Crystal record: TaNi4P2 (P42/mnm)

The starting structure is a calculated one, made by putting other elements into a structure from the Materials Project or the Crystallography Open Database and relaxing it with the learned potential PET-OMat.

Method
Structure relaxed by r2SCAN in our DFT code. Also run on that structure: the hybrid HSE06 (our DFT code). Relaxed separately: PBEsol (our DFT code).

Computing times, on virtual CPUs of a shared Intel Xeon server
Method | k-points | One run
r2SCAN (our DFT code) | 5×5×9 | 2.7 min on 1 CPU
r2SCAN (GPAW) | 5×5×9 | not given
PBEsol (our DFT code) | 5×5×9 | 1.8 min on 1 CPU
r2SCAN+rVV10 (our DFT code) | 5×5×9 | 2.1 min on 1 CPU
HSE06 (our DFT code) | 5×5×9 | 2.5 min on 8 CPUs
PBEsol+DMFT (w2dynamics) | 10×6×6 | not given
One run is the wall time to compute the 14-atom cell from scratch, at fixed geometry with those k-points, plus any analysis of its bands, orbitals and charges, which differs between methods. DMFT's k-points and times are for primitive cells, which can have fewer atoms, and one run covers its bands and all the iterations of its loop.

The properties listed below are for a state with no moment on Ni. The formation energy's elemental references include orthorhombic P. HSE06 tends to make a metal's bands too wide and its moments too large, so a GGA is often nearer to measurement. The density of states is a broadened average over interpolated bands, and can be 20% or more from the value at the Fermi level itself.

Structure
The crystal is tetragonal (P42/mnm). Its primitive cell in extended XYZ format, in Å:
14
Lattice="6.7859 0 0 0 6.7859 0 0 0 3.4984" pbc="T T T"
P 1.892 1.892 0
P 4.894 4.894 0
P 1.501 5.285 1.749
P 5.285 1.501 1.749
Ni 1.157 3.943 0
Ni 5.629 2.842 0
Ni 6.235 4.55 1.749
Ni 0.55 2.236 1.749
Ni 4.55 6.235 1.749
Ni 2.236 0.55 1.749
Ni 2.842 5.629 0
Ni 3.943 1.157 0
Ta 0 0 0
Ta 3.393 3.393 1.749

Properties
Property | Method and value
Formation energy (eV/atom) | r2SCAN gives −0.601, PBEsol gives −0.672
Volume per atom (Å³) | r2SCAN gives 11.51, PBEsol gives 11.41
Bulk modulus (GPa) | PBEsol gives 243
Density of states within 0.4 eV of E_F (states/eV per atom) | r2SCAN gives 0.61, HSE06 gives 0.41, PBEsol gives 0.64
Shear modulus (GPa) | PBEsol gives 94
Debye temperature from elasticity (K) | PBEsol gives 457

It has no band gap in r2SCAN, and the states at the Fermi level are mainly Ni d. It has none in HSE06 either. Dynamical mean-field theory (PBEsol+DMFT in w2dynamics; U = 8.5 eV and J = 0.93 eV on Ni d; a static U of 2 eV on P p) describes the paramagnet at 600 K. Such results depend on U and J, and some true Mott insulators stay metals. The paramagnet is a Fermi liquid. It has a mass enhancement of 1.2 and no large unscreened d moment.

Stability
At 0 K, PBEsol finds no imaginary vibration at the zone centre.